Computed properties of BiNbTe4 (P21/m)

The starting structure is that of MoTe2 (P2_1/m), with Mo replaced by equal parts of Bi and Nb in one ordered arrangement.

The geometry is from r2SCAN+D3(BJ) (VASP, 450 eV cutoff) under symmetry constraints. Values from PBE+D3(BJ) (GPAW) follow a separate relaxation.

Computing times, on virtual CPUs of a shared server
Method | k-points | One run
r2SCAN+D3(BJ) (VASP) | 5×9×2 | not given
r2SCAN+D3(BJ) (GPAW) | 5×9×2 | 3.3 min on 8 CPUs
PBE+D3(BJ) (GPAW) | 5×9×2 | 2.3 min on 4 CPUs
revTPSS (VASP) | 5×9×2 | not given
One run is the wall time to compute the 12-atom cell from scratch, at fixed geometry with those k-points, plus any analysis of its bands, orbitals and charges, which differs between methods.

A machine-learned potential finds that this structure, once disturbed, distorts and gains at least 25 meV per atom. The density of states is a broadened average over interpolated bands, and can be 20% or more from the value at the Fermi level itself.

The crystal is monoclinic (P21/m). Its primitive cell in POSCAR format:
BiNbTe4
1.0
6.7802 0 0.1918
0 3.7316 0
-0.2316 0 14.2428
Nb Te Bi
2 8 2
Direct
0.6869 0.25 0.4934
0.3131 0.75 0.5066
0.3783 0.75 0.8725
0.6217 0.25 0.1275
0.9258 0.25 0.8045
0.0742 0.75 0.1955
0.4182 0.25 0.6408
0.5818 0.75 0.3592
0.9243 0.75 0.5964
0.0757 0.25 0.4036
0.7717 0.75 0.9494
0.2283 0.25 0.0506

Property | Method and value
Formation energy (eV/atom) | r2SCAN+D3(BJ) gives −0.209, PBE+D3(BJ) gives −0.176
Volume per atom (Å³) | r2SCAN+D3(BJ) gives 30.04, PBE+D3(BJ) gives 28.23
Density of states within 0.4 eV of E_F (states/eV per atom) | r2SCAN+D3(BJ) gives 0.63, PBE+D3(BJ) gives 0.60

It has no band gap in r2SCAN+D3(BJ), and the states at the Fermi level are mainly Te p and Nb d.